Relaxed structures: Mo6Ag

Films of Mo6Ag with (010) faces were cut to different thicknesses. Each has the bulk's composition, and bare surfaces. Indices refer to the conventional cell of the ordered crystal (Fmmm). On the cubic axes of the simpler crystal in which Mo and Ag aren't told apart, (010) is of the type {110}. The in-plane lattice was held at the bulk's, and all atoms relaxed.

Mo6Ag (Fmmm), relaxed in r2SCAN+D3(BJ)-ATM:
{"group": "Fmmm", "cell": {"a": 3.151, "b": 4.401, "c": 31.731}, "sites": [["Ag", "4a", 0, 0, 0], ["Mo", "8i", 0, 0, 0.1444], ["Mo", "8i", 0, 0, 0.2852], ["Mo", "8i", 0, 0, 0.4245]]}

The (010) surface of Mo6Ag (Fmmm), 4.4 Å film, relaxed in r2SCAN:
14
Lattice="15.9919 0.0019 0 -0.3123 3.1429 0 0 0 15.19" pbc="T T F"
Ag -0.156 1.571 6.343
Mo 6.884 0.684 6.53
Mo 8.796 2.461 6.53
Mo 11.153 1.108 6.629
Mo 4.527 2.037 6.629
Mo 2.377 0.236 6.707
Mo 13.302 2.909 6.707
Mo 13.458 1.337 8.483
Mo 2.221 1.808 8.483
Mo 4.683 0.465 8.561
Mo 10.997 2.68 8.561
Mo 8.952 0.889 8.66
Mo 6.728 2.255 8.66
Ag 0 0 8.847

The (010) surface of Mo6Ag (Fmmm), 4.4 Å film, relaxed in PBEsol:
14
Lattice="15.8722 0 0 -0.3103 3.1231 0 0 0 15.19" pbc="T T F"
Ag -0.155 1.562 6.367
Mo 6.828 0.678 6.539
Mo 8.734 2.445 6.539
Mo 11.072 1.1 6.631
Mo 4.49 2.023 6.631
Mo 2.357 0.234 6.706
Mo 13.205 2.889 6.706
Mo 13.36 1.327 8.484
Mo 2.202 1.796 8.484
Mo 4.645 0.461 8.559
Mo 10.917 2.662 8.559
Mo 8.889 0.883 8.651
Mo 6.673 2.24 8.651
Ag 0 0 8.823

The (010) surface of Mo6Ag (Fmmm), 4.4 Å film, relaxed in r2SCAN+D3(BJ)-ATM:
14
Lattice="15.944 0.0007 0 -0.3116 3.1359 0 0 0 15.19" pbc="T T F"
Ag -0.156 1.568 6.345
Mo 6.861 0.682 6.529
Mo 8.771 2.455 6.529
Mo 11.121 1.105 6.625
Mo 4.512 2.032 6.625
Mo 2.371 0.236 6.705
Mo 13.261 2.901 6.705
Mo 13.417 1.333 8.485
Mo 2.215 1.804 8.485
Mo 4.667 0.464 8.565
Mo 10.965 2.673 8.565
Mo 8.927 0.887 8.661
Mo 6.706 2.25 8.661
Ag 0 0 8.845

The (010) surface of Mo6Ag (Fmmm), 6.6 Å film, relaxed in r2SCAN:
21
Lattice="15.9919 0.0019 0 -0.3123 3.1429 0 0 0 17.38" pbc="T T F"
Ag -0.156 1.571 6.389
Mo 11.234 1.116 6.501
Mo 4.445 2.029 6.501
Mo 2.574 0.256 6.627
Mo 6.788 0.674 6.56
Mo 8.892 2.47 6.56
Mo 13.105 2.889 6.627
Ag 0 0 8.69
Mo 4.639 0.461 8.69
Mo 9.016 0.896 8.69
Mo 13.41 1.332 8.69
Mo 2.269 1.812 8.69
Mo 6.664 2.249 8.69
Mo 11.041 2.684 8.69
Mo 2.574 0.256 10.753
Mo 6.788 0.674 10.82
Mo 8.892 2.47 10.82
Mo 13.105 2.889 10.753
Mo 11.234 1.116 10.879
Mo 4.445 2.029 10.879
Ag -0.156 1.571 10.991

The (010) surface of Mo6Ag (Fmmm), 6.6 Å film, relaxed in PBEsol:
21
Lattice="15.8722 0 0 -0.3103 3.1231 0 0 0 17.38" pbc="T T F"
Ag -0.155 1.562 6.414
Mo 11.155 1.108 6.518
Mo 4.407 2.015 6.518
Mo 2.532 0.252 6.648
Mo 6.729 0.669 6.574
Mo 8.833 2.455 6.574
Mo 13.03 2.872 6.648
Ag 0 0 8.69
Mo 4.596 0.457 8.69
Mo 8.95 0.889 8.69
Mo 13.332 1.325 8.69
Mo 2.23 1.799 8.69
Mo 6.612 2.234 8.69
Mo 10.966 2.666 8.69
Mo 2.532 0.252 10.732
Mo 13.03 2.872 10.732
Mo 6.729 0.669 10.806
Mo 8.833 2.455 10.806
Mo 11.155 1.108 10.862
Mo 4.407 2.015 10.862
Ag -0.155 1.562 10.966

The (010) surface of Mo6Ag (Fmmm), 6.6 Å film, relaxed in r2SCAN+D3(BJ)-ATM:
21
Lattice="15.944 0.0007 0 -0.3116 3.1359 0 0 0 17.38" pbc="T T F"
Ag -0.156 1.568 6.396
Mo 11.204 1.113 6.503
Mo 4.429 2.023 6.503
Mo 2.558 0.254 6.628
Mo 6.768 0.672 6.559
Mo 8.864 2.464 6.559
Mo 13.075 2.882 6.628
Ag 0 0 8.69
Mo 4.621 0.459 8.69
Mo 8.989 0.893 8.69
Mo 13.377 1.329 8.69
Mo 2.255 1.808 8.69
Mo 6.643 2.243 8.69
Mo 11.011 2.677 8.69
Mo 2.558 0.254 10.752
Mo 6.768 0.672 10.821
Mo 8.864 2.464 10.821
Mo 13.075 2.882 10.752
Mo 11.204 1.113 10.877
Mo 4.429 2.023 10.877
Ag -0.156 1.568 10.984

The (010) surface of Mo6Ag (Fmmm), 8.8 Å film, relaxed in r2SCAN:
28
Lattice="15.9919 0.0019 0 -0.3123 3.1429 0 0 0 19.57" pbc="T T F"
Ag -0.156 1.571 6.336
Mo 6.795 0.675 6.527
Mo 11.209 1.114 6.499
Mo 4.471 2.031 6.499
Mo 8.885 2.47 6.527
Mo 2.502 0.249 6.672
Mo 13.178 2.896 6.672
Mo 13.413 1.333 8.623
Mo 2.266 1.812 8.623
Ag 0 0 8.667
Mo 4.629 0.46 8.67
Mo 9.017 0.896 8.672
Mo 6.663 2.249 8.672
Mo 11.05 2.685 8.67
Mo 2.423 0.241 10.947
Mo 6.819 0.677 10.898
Mo 11.207 1.113 10.9
Ag -0.156 1.571 10.903
Mo 4.473 2.031 10.9
Mo 8.861 2.467 10.898
Mo 13.257 2.904 10.947
Mo 13.334 1.325 12.898
Mo 2.346 1.82 12.898
Mo 9.041 0.898 13.043
Mo 6.639 2.247 13.043
Mo 4.627 0.46 13.071
Mo 11.053 2.685 13.071
Ag 0 0 13.234

The (010) surface of Mo6Ag (Fmmm), 8.8 Å film, relaxed in PBEsol:
28
Lattice="15.8722 0 0 -0.3103 3.1231 0 0 0 19.57" pbc="T T F"
Ag -0.155 1.562 6.371
Mo 6.739 0.67 6.55
Mo 11.136 1.106 6.519
Mo 4.426 2.017 6.519
Mo 8.823 2.454 6.55
Mo 2.472 0.246 6.692
Mo 13.09 2.878 6.692
Mo 13.327 1.324 8.646
Mo 2.235 1.799 8.646
Ag 0 0 8.676
Mo 4.589 0.456 8.678
Mo 8.951 0.889 8.681
Mo 6.611 2.234 8.681
Mo 10.972 2.667 8.678
Mo 2.39 0.237 10.924
Mo 6.766 0.672 10.889
Mo 11.128 1.106 10.892
Ag -0.155 1.562 10.894
Mo 4.434 2.018 10.892
Mo 8.796 2.451 10.889
Mo 13.172 2.886 10.924
Mo 13.245 1.316 12.878
Mo 2.317 1.807 12.878
Mo 8.978 0.892 13.02
Mo 6.584 2.231 13.02
Mo 4.582 0.455 13.051
Mo 10.98 2.668 13.051
Ag 0 0 13.199

The (010) surface of Mo6Ag (Fmmm), 8.8 Å film, relaxed in r2SCAN+D3(BJ)-ATM:
28
Lattice="15.944 0.0007 0 -0.3116 3.1359 0 0 0 19.57" pbc="T T F"
Ag -0.156 1.568 6.347
Mo 6.774 0.673 6.532
Mo 11.181 1.111 6.503
Mo 4.451 2.026 6.503
Mo 8.858 2.464 6.532
Mo 2.489 0.247 6.674
Mo 13.144 2.889 6.674
Mo 13.378 1.329 8.631
Mo 2.255 1.807 8.631
Ag 0 0 8.672
Mo 4.612 0.458 8.673
Mo 8.991 0.893 8.674
Mo 6.642 2.243 8.674
Mo 11.02 2.678 8.673
Mo 2.41 0.239 10.939
Mo 6.798 0.675 10.896
Mo 11.176 1.11 10.897
Ag -0.156 1.568 10.898
Mo 4.456 2.026 10.897
Mo 8.835 2.461 10.896
Mo 13.222 2.897 10.939
Mo 13.299 1.321 12.896
Mo 2.333 1.815 12.896
Mo 9.014 0.896 13.038
Mo 6.618 2.241 13.038
Mo 4.607 0.458 13.067
Mo 11.025 2.679 13.067
Ag 0 0 13.223

The (010) surface of Mo6Ag (Fmmm), 11.0 Å film, relaxed in r2SCAN:
35
Lattice="15.9919 0.0019 0 -0.3123 3.1429 0 0 0 21.76" pbc="T T F"
Ag -0.156 1.571 6.311
Mo 6.805 0.676 6.531
Mo 11.236 1.116 6.523
Mo 4.444 2.028 6.523
Mo 8.875 2.469 6.531
Mo 2.502 0.249 6.648
Mo 13.177 2.896 6.648
Ag 0 0 8.643
Mo 9.026 0.897 8.649
Mo 13.44 1.335 8.616
Mo 2.24 1.81 8.616
Mo 6.654 2.248 8.649
Mo 4.617 0.459 8.655
Mo 11.063 2.686 8.655
Mo 2.453 0.244 10.88
Mo 6.821 0.678 10.88
Mo 11.256 1.118 10.88
Ag -0.156 1.571 10.88
Mo 4.424 2.026 10.88
Mo 8.859 2.467 10.88
Mo 13.227 2.901 10.88
Ag 0 0 13.117
Mo 4.617 0.459 13.105
Mo 9.026 0.897 13.111
Mo 13.44 1.335 13.144
Mo 2.24 1.81 13.144
Mo 6.654 2.248 13.111
Mo 11.063 2.686 13.105
Mo 2.502 0.249 15.112
Mo 13.177 2.896 15.112
Mo 6.805 0.676 15.229
Mo 11.236 1.116 15.237
Mo 4.444 2.028 15.237
Mo 8.875 2.469 15.229
Ag -0.156 1.571 15.449

The (010) surface of Mo6Ag (Fmmm), 11.0 Å film, relaxed in PBEsol:
35
Lattice="15.8722 0 0 -0.3103 3.1231 0 0 0 21.76" pbc="T T F"
Ag -0.155 1.562 6.356
Mo 6.753 0.671 6.554
Mo 11.155 1.108 6.56
Mo 4.407 2.015 6.56
Mo 8.809 2.452 6.554
Mo 2.459 0.244 6.688
Mo 13.103 2.879 6.688
Mo 13.356 1.327 8.646
Mo 2.206 1.796 8.646
Ag 0 0 8.663
Mo 4.579 0.455 8.672
Mo 8.956 0.89 8.666
Mo 6.606 2.233 8.666
Mo 10.983 2.668 8.672
Mo 2.425 0.241 10.88
Mo 6.767 0.672 10.88
Mo 11.165 1.109 10.88
Ag -0.155 1.562 10.88
Mo 4.397 2.014 10.88
Mo 8.795 2.451 10.88
Mo 13.137 2.882 10.88
Ag 0 0 13.097
Mo 4.579 0.455 13.088
Mo 8.956 0.89 13.094
Mo 13.356 1.327 13.114
Mo 2.206 1.796 13.114
Mo 6.606 2.233 13.094
Mo 10.983 2.668 13.088
Mo 2.459 0.244 15.072
Mo 13.103 2.879 15.072
Mo 6.753 0.671 15.206
Mo 11.155 1.108 15.2
Mo 4.407 2.015 15.2
Mo 8.809 2.452 15.206
Ag -0.155 1.562 15.404

The (010) surface of Mo6Ag (Fmmm), 11.0 Å film, relaxed in r2SCAN+D3(BJ)-ATM:
35
Lattice="15.944 0.0007 0 -0.3116 3.1359 0 0 0 21.76" pbc="T T F"
Ag -0.156 1.568 6.327
Mo 6.785 0.674 6.537
Mo 11.206 1.113 6.53
Mo 4.426 2.023 6.53
Mo 8.848 2.463 6.537
Mo 2.488 0.247 6.657
Mo 13.144 2.889 6.657
Mo 13.405 1.332 8.627
Mo 2.228 1.805 8.627
Ag 0 0 8.652
Mo 4.601 0.457 8.663
Mo 8.999 0.894 8.655
Mo 6.634 2.243 8.655
Mo 11.032 2.68 8.663
Mo 2.438 0.242 10.88
Mo 6.799 0.675 10.88
Mo 11.222 1.115 10.88
Ag -0.156 1.568 10.88
Mo 4.411 2.022 10.88
Mo 8.834 2.461 10.88
Mo 13.195 2.894 10.88
Ag 0 0 13.108
Mo 4.601 0.457 13.097
Mo 8.999 0.894 13.105
Mo 13.405 1.332 13.133
Mo 2.228 1.805 13.133
Mo 6.634 2.243 13.105
Mo 11.032 2.68 13.097
Mo 2.488 0.247 15.103
Mo 13.144 2.889 15.103
Mo 6.785 0.674 15.223
Mo 11.206 1.113 15.23
Mo 4.426 2.023 15.23
Mo 8.848 2.463 15.223
Ag -0.156 1.568 15.433
